Relaxed structures: NaHF2

In NaHF2, one Na atom in 8 was replaced by Mg, Ca or Cs. All runs used one cell of 32 atoms, in which the atoms and the lattice relaxed.

NaHF2 (I4/mcm), relaxed in BLYP+D3 (SIESTA):
{"group": "I4/mcm", "cell": {"a": 5.232, "c": 5.82}, "sites": [["F", "8h", 0.1562, 0.3438, 0], ["H", "4d", 0, 0.5, 0], ["Na", "4a", 0, 0, 0.25]]}

Mg substituting for Na in NaHF2 (I4/mcm), 1 in 8, relaxed in PBEsol (Quantum ESPRESSO):
{"group": "I422", "cell": {"a": 7.349, "c": 12.179}, "sites": [["F", "16k", 0.0915, 0.2567, 0.6261], ["F", "16k", 0.0972, 0.2274, 0.1025], ["H", "16k", 0.2355, 0.2557, 0.8851], ["Mg", "2a", 0, 0, 0], ["Na", "2b", 0, 0, 0.5], ["Na", "4c", 0, 0.5, 0], ["Na", "4d", 0, 0.5, 0.25], ["Na", "4e", 0, 0, 0.2542]]}

Mg substituting for Na in NaHF2 (I4/mcm), 1 in 8, relaxed in BLYP+D3 (SIESTA):
{"group": "I422", "cell": {"a": 7.397, "c": 12.206}, "sites": [["F", "16k", 0.0907, 0.2568, 0.6272], ["F", "16k", 0.0971, 0.2291, 0.1028], ["H", "16k", 0.236, 0.2562, 0.8848], ["Mg", "2a", 0, 0, 0], ["Na", "2b", 0, 0, 0.5], ["Na", "4c", 0, 0.5, 0], ["Na", "4d", 0, 0.5, 0.25], ["Na", "4e", 0, 0, 0.2561]]}

Ca substituting for Na in NaHF2 (I4/mcm), 1 in 8, relaxed in PBEsol (Quantum ESPRESSO):
32
Lattice="5.2651 5.2772 0.0625 -5.2631 5.2751 0.0656 -0.0008 5.3504 6.2445" pbc="T T T"
F -0.862 1.808 0.04
F 3.428 4.41 0.092
F -3.456 6.101 0.116
Na 2.659 7.937 1.65
Na -0.03 10.51 1.572
Na -0.033 5.369 1.731
Na -2.726 7.94 1.652
F 1.81 4.496 3.114
H -2.645 5.413 3.234
F -1.838 6.192 3.154
F 0.833 7.161 3.193
F 4.406 8.799 3.197
H 0.059 7.969 3.284
H 5.187 7.996 3.276
H -2.647 10.54 3.271
F -0.747 8.834 3.403
F 1.758 9.883 3.4
F -1.781 11.353 3.388
F 0.74 12.416 3.445
Na -0.009 5.34 4.708
Na -2.638 7.969 4.743
Na 2.626 7.973 4.742
Ca -0.012 10.612 4.777
F 0.742 8.809 6.108
H -0.077 7.959 6.208
F -1.778 9.874 6.167
F 1.755 11.343 6.166
F -0.747 12.39 6.151
H 2.618 10.537 6.263
H -2.647 10.683 6.276
H 0.062 13.257 6.257
F 0.836 14.064 6.335

Ca substituting for Na in NaHF2 (I4/mcm), 1 in 8, relaxed in BLYP+D3 (SIESTA):
32
Lattice="5.317 5.3262 0.0688 -5.3174 5.3266 0.0691 -0.0004 5.4071 6.2482" pbc="T T T"
F -0.863 1.814 0.059
F 3.463 4.456 0.108
F -3.498 6.153 0.141
F 0.835 8.799 0.114
Na -0.023 10.595 1.556
Na -2.77 8.02 1.657
Na 2.706 8.014 1.654
Na -0.031 5.444 1.767
F -0.861 3.56 3.116
F 1.818 4.552 3.106
F -1.848 6.247 3.149
H -2.657 5.462 3.225
F 0.839 7.238 3.173
H 0.058 8.042 3.276
H 5.241 8.081 3.265
H -2.69 10.649 3.274
F -0.773 8.913 3.4
F 1.789 9.963 3.395
F -1.812 11.479 3.402
F 0.756 12.538 3.438
Na 0.002 5.389 4.715
Na -2.66 8.047 4.749
Na 2.654 8.055 4.743
Ca -0.013 10.718 4.788
F 0.755 8.892 6.126
H -0.077 8.028 6.228
F -1.811 9.957 6.181
F 1.778 11.473 6.19
F -0.777 12.526 6.171
H 2.653 10.646 6.285
H -2.689 10.787 6.297
H 0.053 13.399 6.279
